Orthorhombic TiV2C2 from first principles

The starting structure is a calculated one from the Alexandria database (agm005936973).

r2SCAN: meta-GGA DFT (our DFT code), gave the structure
HSE06: hybrid DFT (our DFT code), relaxed for itself

Computing times, on virtual CPUs of a shared AMD EPYC server
Method | k-points | One run
r2SCAN (our DFT code) | 12×12×12 | 54 s on 1 CPU
r2SCAN+D3(BJ) (our DFT code) | 12×12×12 | 32 s on 1 CPU
HSE06 (our DFT code) | 10×10×10 | 32 s on 6 CPUs
One run is the wall time to compute the 5-atom cell from scratch, at fixed geometry with those k-points, plus any analysis of its bands, orbitals and charges, which differs between methods.

The formation energy's elemental references include diamond-cubic C. The plasma energy is the unscreened one, from the bands' slopes on the Fermi surface, which was sampled on a fine grid of its own, and not on the k-mesh. It is not the plasmon's energy, which is shifted by transitions between bands. Among metals that have been measured, Drude fits to optical data mostly come within 10% of such values for simple and noble metals. They are up to about 40% lower for transition metals and their compounds, and lower still for strongly correlated ones. The mean over directions is a root mean square. The resistivity is only the part that phonons cause in a perfect, ordered crystal, by the Boltzmann equation with harmonic phonons and no thermal expansion. In tests, half of 74 compounds measured 1.1 to 2 times r2SCAN's value, or 1.2 to 2.1 times PBEsol's, in part from their defects. A quarter measured more, carbides often several times as much, and a few about a third less than was computed. The mean over directions is the inverse of the mean conductivity, and is near a polycrystal's value. HSE06 tends to make a metal's bands too wide and its moments too large, so a GGA is often nearer to measurement.

data_TiV2C2
_symmetry_space_group_name_H-M 'Immm'
_symmetry_Int_Tables_number 71
_cell_length_a 2.997
_cell_length_b 4.008
_cell_length_c 9.201
_cell_angle_alpha 90
_cell_angle_beta 90
_cell_angle_gamma 90
loop_
_atom_site_label
_atom_site_fract_x
_atom_site_fract_y
_atom_site_fract_z
C1 0.5 0 0.1653
Ti1 0 0 0
V1 0 0 0.3106

Method | Formation energy (eV/atom) | Volume per atom (Å³) | Resistivity from phonons at 300 K (mean over directions), in μΩ cm | Drude plasma energy (mean over directions), in eV
r2SCAN | −0.780 | 11.05 | 17.0 | 3.68
HSE06 | −0.806 | 10.81 | n/a | n/a

It has no band gap in r2SCAN, and the states at the Fermi level are mainly V d. It has none in HSE06 either. GAM in the program VASP disagrees on the formation energy, giving −0.183 eV/atom.

At 0 K, r2SCAN finds no imaginary vibration in a supercell of 625 atoms.